Relaxed structures: Ti3NbAl2C2

One point defect at a time was put into Ti3NbAl2C2: C vacancy (next to 6 Ti); Ti vacancy (site 2 of 3). The perfect cell has 32 atoms. Its lattice was held, and the atoms relaxed.

Ti3NbAl2C2 (P3m1), relaxed in PBEsol (VASP):
{"group": "P3m1", "cell": {"a": 3.042, "c": 13.746}, "sites": [["Al", "1a", 0, 0, 0.248], ["Al", "1c", "2/3", "1/3", 0.7535], ["C", "1b", "1/3", "2/3", 0.0006], ["C", "1b", "1/3", "2/3", 0.4954], ["Nb", "1a", 0, 0, 0.5882], ["Ti", "1a", 0, 0, 0.9174], ["Ti", "1c", "2/3", "1/3", 0.0834], ["Ti", "1c", "2/3", "1/3", 0.4135]]}

A neutral C vacancy (next to 6 Ti) in Ti3NbAl2C2 (P3m1), 32-atom cell, relaxed in PBEsol (VASP):
{"group": "P3m1", "cell": {"a": 6.084, "c": 13.746}, "sites": [["Al", "1b", "1/3", "2/3", 0.751], ["Al", "1c", "2/3", "1/3", 0.2475], ["Al", "3d", 0.1664, 0.3329, 0.2465], ["Al", "3d", 0.3323, 0.1661, 0.7519], ["C", "1a", 0, 0, 0.5047], ["C", "3d", 0, 0.5, 0.5048], ["C", "3d", 0, 0.5, 0.9992], ["Nb", "1b", "1/3", "2/3", 0.4123], ["Nb", "3d", 0.3332, 0.1666, 0.4118], ["Ti", "1b", "1/3", "2/3", 0.0828], ["Ti", "1c", "2/3", "1/3", 0.5865], ["Ti", "1c", "2/3", "1/3", 0.9161], ["Ti", "3d", 0.1666, 0.3332, 0.5868], ["Ti", "3d", 0.1719, 0.3438, 0.9143], ["Ti", "3d", 0.3442, 0.1721, 0.0845]]}

A neutral Ti vacancy (site 2 of 3) in Ti3NbAl2C2 (P3m1), 32-atom cell, relaxed in PBEsol (VASP):
{"group": "P3m1", "cell": {"a": 6.084, "c": 13.746}, "sites": [["Al", "1a", 0, 0, 0.2453], ["Al", "1c", "2/3", "1/3", 0.7526], ["Al", "3d", 0.0044, 0.5022, 0.2466], ["Al", "3d", 0.1643, 0.3286, 0.752], ["C", "1b", "1/3", "2/3", 0.5041], ["C", "1b", "1/3", "2/3", 0.997], ["C", "3d", 0.3338, 0.1669, 0.5039], ["C", "3d", 0.3452, 0.1726, 0.0026], ["Nb", "1c", "2/3", "1/3", 0.4109], ["Nb", "3d", 0.1668, 0.3337, 0.4116], ["Ti", "1a", 0, 0, 0.5859], ["Ti", "1c", "2/3", "1/3", 0.0873], ["Ti", "3d", 0.1629, 0.3257, 0.079], ["Ti", "3d", 0.5003, 0.0006, 0.5861], ["Ti", "3d", 0.503, 0.006, 0.9181]]}
